Relaxed structures: Rh6CuNiAl4

Biaxial strain was applied to Rh6CuNiAl4 in the (100) plane. Positive strain is tensile. Indices refer to the conventional cell of the ordered crystal (I4/mmm). On the tetragonal axes of the simpler crystal in which Ni and Cu aren't told apart, (100) is of the type {110}. The atoms and the rest of the lattice relaxed, so that the only stress is the imposed one.

Rh6CuNiAl4 (I4/mmm), -0.75% biaxial strain in the (100) plane, spin-polarized, relaxed in r2SCAN:
{"group": "Immm", "cell": {"a": 4.166, "b": 4.22, "c": 17.576}, "sites": [["Al", "4j", 0, 0.5, 0.1642], ["Al", "4j", 0, 0.5, 0.3368], ["Cu", "2b", 0, 0.5, 0.5], ["Ni", "2d", 0, 0.5, 0], ["Rh", "4i", 0, 0, 0.0836], ["Rh", "4i", 0, 0, 0.25], ["Rh", "4i", 0, 0, 0.4165]]}

Rh6CuNiAl4 (I4/mmm), -0.75% biaxial strain in the (100) plane, spin-polarized, relaxed in PBEsol:
{"group": "Immm", "cell": {"a": 4.157, "b": 4.212, "c": 17.483}, "sites": [["Al", "4j", 0, 0.5, 0.1639], ["Al", "4j", 0, 0.5, 0.3369], ["Cu", "2b", 0, 0.5, 0.5], ["Ni", "2d", 0, 0.5, 0], ["Rh", "4i", 0, 0, 0.083], ["Rh", "4i", 0, 0, 0.25], ["Rh", "4i", 0, 0, 0.4171]]}

Rh6CuNiAl4 (I4/mmm), -0.75% biaxial strain in the (100) plane, spin-polarized, relaxed in HSE06:
{"group": "Immm", "cell": {"a": 4.16, "b": 4.214, "c": 17.626}, "sites": [["Al", "4j", 0, 0.5, 0.1645], ["Al", "4j", 0, 0.5, 0.3371], ["Cu", "2b", 0, 0.5, 0.5], ["Ni", "2d", 0, 0.5, 0], ["Rh", "4i", 0, 0, 0.0861], ["Rh", "4i", 0, 0, 0.25], ["Rh", "4i", 0, 0, 0.414]]}

Rh6CuNiAl4 (I4/mmm), -1.5% biaxial strain in the (100) plane, spin-polarized, relaxed in r2SCAN:
{"group": "Immm", "cell": {"a": 4.134, "b": 4.243, "c": 17.443}, "sites": [["Al", "4j", 0, 0.5, 0.1641], ["Al", "4j", 0, 0.5, 0.3369], ["Cu", "2b", 0, 0.5, 0.5], ["Ni", "2d", 0, 0.5, 0], ["Rh", "4i", 0, 0, 0.0835], ["Rh", "4i", 0, 0, 0.25], ["Rh", "4i", 0, 0, 0.4167]]}

Rh6CuNiAl4 (I4/mmm), -1.5% biaxial strain in the (100) plane, spin-polarized, relaxed in PBEsol:
{"group": "Immm", "cell": {"a": 4.126, "b": 4.236, "c": 17.351}, "sites": [["Al", "4j", 0, 0.5, 0.1638], ["Al", "4j", 0, 0.5, 0.337], ["Cu", "2b", 0, 0.5, 0.5], ["Ni", "2d", 0, 0.5, 0], ["Rh", "4i", 0, 0, 0.0829], ["Rh", "4i", 0, 0, 0.25], ["Rh", "4i", 0, 0, 0.4173]]}

Rh6CuNiAl4 (I4/mmm), -1.5% biaxial strain in the (100) plane, spin-polarized, relaxed in HSE06:
{"group": "Immm", "cell": {"a": 4.128, "b": 4.236, "c": 17.493}, "sites": [["Al", "4j", 0, 0.5, 0.1643], ["Al", "4j", 0, 0.5, 0.3372], ["Cu", "2b", 0, 0.5, 0.5], ["Ni", "2d", 0, 0.5, 0], ["Rh", "4i", 0, 0, 0.0858], ["Rh", "4i", 0, 0, 0.25], ["Rh", "4i", 0, 0, 0.4144]]}

Rh6CuNiAl4 (I4/mmm), -2.25% biaxial strain in the (100) plane, spin-polarized, relaxed in r2SCAN:
{"group": "Immm", "cell": {"a": 4.103, "b": 4.267, "c": 17.31}, "sites": [["Al", "4j", 0, 0.5, 0.164], ["Al", "4j", 0, 0.5, 0.3369], ["Cu", "2b", 0, 0.5, 0.5], ["Ni", "2d", 0, 0.5, 0], ["Rh", "4i", 0, 0, 0.0834], ["Rh", "4i", 0, 0, 0.25], ["Rh", "4i", 0, 0, 0.4169]]}

Rh6CuNiAl4 (I4/mmm), -2.25% biaxial strain in the (100) plane, spin-polarized, relaxed in PBEsol:
{"group": "Immm", "cell": {"a": 4.094, "b": 4.259, "c": 17.219}, "sites": [["Al", "4j", 0, 0.5, 0.1637], ["Al", "4j", 0, 0.5, 0.337], ["Cu", "2b", 0, 0.5, 0.5], ["Ni", "2d", 0, 0.5, 0], ["Rh", "4i", 0, 0, 0.0828], ["Rh", "4i", 0, 0, 0.25], ["Rh", "4i", 0, 0, 0.4174]]}

Rh6CuNiAl4 (I4/mmm), -2.25% biaxial strain in the (100) plane, spin-polarized, relaxed in HSE06:
{"group": "Immm", "cell": {"a": 4.097, "b": 4.259, "c": 17.36}, "sites": [["Al", "4j", 0, 0.5, 0.1642], ["Al", "4j", 0, 0.5, 0.3373], ["Cu", "2b", 0, 0.5, 0.5], ["Ni", "2d", 0, 0.5, 0], ["Rh", "4i", 0, 0, 0.0856], ["Rh", "4i", 0, 0, 0.25], ["Rh", "4i", 0, 0, 0.4147]]}

Rh6CuNiAl4 (I4/mmm), -2.25% biaxial strain in the (100) plane, other dimensions held, spin-polarized, relaxed in r2SCAN:
{"group": "Immm", "cell": {"a": 4.103, "b": 4.197, "c": 17.31}, "sites": [["Al", "4j", 0, 0.5, 0.1642], ["Al", "4j", 0, 0.5, 0.3367], ["Cu", "2b", 0, 0.5, 0.5], ["Ni", "2d", 0, 0.5, 0], ["Rh", "4i", 0, 0, 0.0835], ["Rh", "4i", 0, 0, 0.25], ["Rh", "4i", 0, 0, 0.4167]]}

Rh6CuNiAl4 (I4/mmm), -2.25% biaxial strain in the (100) plane, other dimensions held, spin-polarized, relaxed in PBEsol:
{"group": "Immm", "cell": {"a": 4.094, "b": 4.189, "c": 17.219}, "sites": [["Al", "4j", 0, 0.5, 0.1639], ["Al", "4j", 0, 0.5, 0.3368], ["Cu", "2b", 0, 0.5, 0.5], ["Ni", "2d", 0, 0.5, 0], ["Rh", "4i", 0, 0, 0.0829], ["Rh", "4i", 0, 0, 0.25], ["Rh", "4i", 0, 0, 0.4172]]}

Rh6CuNiAl4 (I4/mmm), -2.25% biaxial strain in the (100) plane, other dimensions held, spin-polarized, relaxed in HSE06:
{"group": "Immm", "cell": {"a": 4.097, "b": 4.191, "c": 17.36}, "sites": [["Al", "4j", 0, 0.5, 0.1644], ["Al", "4j", 0, 0.5, 0.3371], ["Cu", "2b", 0, 0.5, 0.5], ["Ni", "2d", 0, 0.5, 0], ["Rh", "4i", 0, 0, 0.0856], ["Rh", "4i", 0, 0, 0.25], ["Rh", "4i", 0, 0, 0.4146]]}
